Hexagonal K3Ni2ZnF9 from first principles

The starting structure is that of RbZnF3 (P63/mmc), with the Zn on one of its sites replaced by Ni, and Rb replaced by K.

VASP relaxed the atoms and the lattice in PBE+U, with PBE PAW potentials (F, K_sv, Ni_pv, Zn), a 520 eV cutoff, Gaussian smearing of 0.05 eV, U = 6.2 eV on Ni d and 5×5×2 k-points along the computed cell's own vectors. r2SCAN was run once at that geometry, with no U, from the same starting spins. The spins are collinear and spin–orbit coupling is left out, so no moment has an orbital part. An atom's moment is the part within a sphere round it, so the atoms' moments needn't add up to the cell's. In a test, such moments on V to Ni lay typically 0.2 to 0.4 μB from measured ordered moments. In a test, a search of spin orders like the one below ended with antiparallel spins for three in four known antiferromagnets, and with parallel ones for seven in eight ferromagnets.

Computing times, on virtual CPUs of a shared Intel Xeon server
Method | k-points | Work | Runs | Total CPU time
PBE+U (VASP) | 5×5×2 | 1 cell of 30 atoms, relaxed | 4 | 5 h
r2SCAN (VASP) | 5×5×2 | 1 cell of 30 atoms, fixed geometry | 1 | 4 h
A total includes any relaxation, mostly from another method's geometry, and further runs for band edges, spin states, other properties or references, whose cells and meshes can differ.

The PBE+U formation energy is against the pure elements, each relaxed by the same method but with no U on Ni. It includes the fitted corrections of Wang et al. (2021) that the Materials Project uses: −0.462 eV for each F and −2.541 eV for each Ni. In a test on known compounds, such values lay typically 0.05 eV per atom from measured enthalpies, and over 0.18 in one case of ten. It doesn't show whether the crystal is stable against other compounds.

The crystal is hexagonal (P63/mmc). Its 30-atom cell in fractional coordinates:
a, b, c = 5.838, 5.838, 14.443 Å; α, β, γ = 90°, 90°, 120°
F 0.1665 0.333 0.9183
F 0.667 0.8335 0.9183
F 0.1665 0.8335 0.9183
F 0.8335 0.1665 0.4183
F 0.333 0.1665 0.0817
F 0.8335 0.667 0.4183
F 0.333 0.1665 0.4183
F 0.1665 0.333 0.5817
F 0.1665 0.8335 0.5817
F 0.8335 0.1665 0.0817
F 0.8335 0.667 0.0817
F 0.667 0.8335 0.5817
F 0.0273 0.5136 0.75
F 0.5136 0.0273 0.25
F 0.5136 0.4864 0.25
F 0.4864 0.5136 0.75
F 0.4864 0.9727 0.75
F 0.9727 0.4864 0.25
K 0.6667 0.3333 0.9037
K 0.3333 0.6667 0.4037
K 0.3333 0.6667 0.0963
K 0.6667 0.3333 0.5963
K 0 0 0.25
K 0 0 0.75
Ni 0.6667 0.3333 0.1566
Ni 0.3333 0.6667 0.6566
Ni 0.3333 0.6667 0.8434
Ni 0.6667 0.3333 0.3434
Zn 0 0 0
Zn 0 0 0.5

Spin moments in μB, in the same order of atoms:
PBE+U: 0.02 0.02 0.02 0.02 0.02 0.02 0.02 0.02 0.02 0.02 0.02 0.02 0.05 0.05 0.05 0.05 0.05 0.05 0.00 0.00 0.00 0.00 0.00 0.00 1.83 1.83 1.83 1.83 0.02 0.02
r2SCAN: 0.03 0.03 0.03 0.03 0.03 0.03 0.03 0.03 0.03 0.03 0.03 0.03 0.08 0.08 0.08 0.08 0.08 0.08 0.00 0.00 0.00 0.00 0.00 0.00 1.75 1.75 1.75 1.75 0.03 0.03

Net spin moment of the 30-atom cell: PBE+U gives 8.00 μB, r2SCAN gives 8.00 μB
Formation energy: PBE+U gives −2.712 eV/atom
Volume: PBE+U gives 14.21 Å³ per atom

In PBE+U the state given has parallel spins, and a gap at the computed k-points. Its spins started with sizes of 3 μB on Ni. The crystal was first relaxed from a start with parallel spins, and two other patterns of signs were then tried at that geometry. The first state is the one given. The nearest other had antiparallel spins that cancel, and lay within 1 meV per atom of Ni of it, above or below. So small a difference leaves the true order open. The relaxation kept the symmetry of the atoms and their starting spins. Any distortions of under 0.02 Å were then averaged out.